Tetragonal Cd7S5Se2 from first principles

The starting structure is that of CdS (F-43m), with 2/7 of the S replaced by Se in one ordered arrangement.

How was it computed?
PBEsol: plane-wave DFT (VASP), gave the structure
PET-OMAD-S: machine-learned potential, relaxed for itself
rSCAN: meta-GGA DFT (VASP), at the PBEsol geometry

Computing times, on virtual CPUs of a shared server
Method | k-points | One run
PBEsol (VASP) | 6×6×6 | 3 min on 4 CPUs
rSCAN (VASP) | 6×6×6 | 23 min on 6 CPUs
PET-OMAD-S | n/a | under 1 s on 1 CPU
One run is the wall time to compute the 14-atom cell from scratch, at fixed geometry with those k-points, plus any analysis of its bands, orbitals and charges, which differs between methods.

The formation energy's elemental references include the S8 molecule.

What does the calculation predict?
Property | Method and value
Band gap (eV) | PBEsol gives 0.78, rSCAN gives 1.33
Formation energy (eV/atom) | PBEsol gives −0.598, PET-OMAD-S gives −0.610
Volume per atom (Å³) | PBEsol gives 25.75, PET-OMAD-S gives 25.67
Bulk modulus (GPa) | PET-OMAD-S gives 57
Harmonic-mean electron mass (m_e) | PBEsol gives 0.089
Harmonic-mean hole mass (m_e) | PBEsol gives 0.25

In PBEsol the gap is direct; the valence edge is mainly Se p and S p; the conduction edge is mainly Cd s and S s.

What is known of its stability?
At 0 K, PET-OMAD-S finds no imaginary vibration in a supercell of 56 atoms.

Where are the atoms?
data_Cd7S5Se2
_symmetry_space_group_name_H-M 'I-4m2'
_symmetry_Int_Tables_number 119
_cell_length_a 4.179
_cell_length_b 4.179
_cell_length_c 41.278
_cell_angle_alpha 90
_cell_angle_beta 90
_cell_angle_gamma 90
loop_
_atom_site_label
_atom_site_fract_x
_atom_site_fract_y
_atom_site_fract_z
S1 0 0.5 0.0346
S2 0.5 0 0.1039
S3 0.5 0 0.25
Se1 0 0.5 0.1769
Cd1 0 0 0.3613
Cd2 0 0 0.0692
Cd3 0 0 0.5
Cd4 0 0 0.2152